Relaxed structures: Pt2Ni2SiGe3

Biaxial strain was applied to Pt2Ni2SiGe3 in the (001) plane. Positive strain is tensile. Indices refer to the conventional cell of the ordered crystal (Pm). The atoms and the rest of the lattice relaxed, so that the only stress is the imposed one.

Pt2Ni2SiGe3 (Pm), relaxed in PBEsol (VASP):
{"group": "Pm", "cell": {"a": 5.446, "b": 3.552, "c": 5.94, "beta": 90.17}, "sites": [["Ge", "1a", 0.1707, 0, 0.4076], ["Ge", "1b", 0.2932, 0.5, 0.9168], ["Ge", "1b", 0.8345, 0.5, 0.5922], ["Ni", "1a", 0.0014, 0, 0.8193], ["Ni", "1b", 0.986, 0.5, 0.1853], ["Pt", "1a", 0.506, 0, 0.6991], ["Pt", "1b", 0.507, 0.5, 0.2976], ["Si", "1a", 0.7012, 0, 0.0821]]}

Pt2Ni2SiGe3 (Pm), -3% biaxial strain in the (001) plane, relaxed in PBEsol (VASP):
{"group": "Pm", "cell": {"a": 5.283, "b": 3.445, "c": 6.16, "beta": 90.61}, "sites": [["Ge", "1a", 0.1696, 0, 0.4141], ["Ge", "1b", 0.2918, 0.5, 0.9235], ["Ge", "1b", 0.8347, 0.5, 0.5854], ["Ni", "1a", 0.0011, 0, 0.8165], ["Ni", "1b", 0.9876, 0.5, 0.1867], ["Pt", "1a", 0.5048, 0, 0.7023], ["Pt", "1b", 0.5056, 0.5, 0.2947], ["Si", "1a", 0.7049, 0, 0.0768]]}

Pt2Ni2SiGe3 (Pm), -1.5% biaxial strain in the (001) plane, relaxed in PBEsol (VASP):
{"group": "Pm", "cell": {"a": 5.365, "b": 3.498, "c": 6.046, "beta": 90.38}, "sites": [["Ge", "1a", 0.17, 0, 0.4107], ["Ge", "1b", 0.2928, 0.5, 0.9202], ["Ge", "1b", 0.8348, 0.5, 0.5889], ["Ni", "1a", 0.0014, 0, 0.818], ["Ni", "1b", 0.9866, 0.5, 0.1859], ["Pt", "1a", 0.5055, 0, 0.7003], ["Pt", "1b", 0.5061, 0.5, 0.2966], ["Si", "1a", 0.7028, 0, 0.0795]]}

Pt2Ni2SiGe3 (Pm), +1.5% biaxial strain in the (001) plane, relaxed in PBEsol (VASP):
{"group": "Pm", "cell": {"a": 5.528, "b": 3.605, "c": 5.838, "beta": 90.0}, "sites": [["Ge", "1a", 0.8285, 0, 0.4044], ["Ge", "1b", 0.1661, 0.5, 0.5958], ["Ge", "1b", 0.7066, 0.5, 0.9136], ["Ni", "1a", 0.9987, 0, 0.8208], ["Ni", "1b", 0.0145, 0.5, 0.1847], ["Pt", "1a", 0.4937, 0, 0.6981], ["Pt", "1b", 0.4919, 0.5, 0.298], ["Si", "1a", 0.3002, 0, 0.0846]]}

Pt2Ni2SiGe3 (Pm), +3% biaxial strain in the (001) plane, relaxed in PBEsol (VASP):
{"group": "Pm", "cell": {"a": 5.61, "b": 3.658, "c": 5.74, "beta": 90.15}, "sites": [["Ge", "1a", 0.1722, 0, 0.5989], ["Ge", "1b", 0.2935, 0.5, 0.0897], ["Ge", "1b", 0.8334, 0.5, 0.4004], ["Ni", "1a", 0.0009, 0, 0.1777], ["Ni", "1b", 0.9851, 0.5, 0.8158], ["Pt", "1a", 0.5062, 0, 0.3028], ["Pt", "1b", 0.51, 0.5, 0.7018], ["Si", "1a", 0.6988, 0, 0.9129]]}

Pt2Ni2SiGe3 (Pm), +3% biaxial strain in the (001) plane, other dimensions held, relaxed in PBEsol (VASP):
{"group": "Pm", "cell": {"a": 5.61, "b": 3.658, "c": 5.94, "beta": 90.18}, "sites": [["Ge", "1a", 0.1759, 0, 0.4051], ["Ge", "1b", 0.2919, 0.5, 0.9137], ["Ge", "1b", 0.8297, 0.5, 0.5953], ["Ni", "1a", 0.9974, 0, 0.8197], ["Ni", "1b", 0.9886, 0.5, 0.1866], ["Pt", "1a", 0.5041, 0, 0.7005], ["Pt", "1b", 0.5121, 0.5, 0.295], ["Si", "1a", 0.7004, 0, 0.084]]}
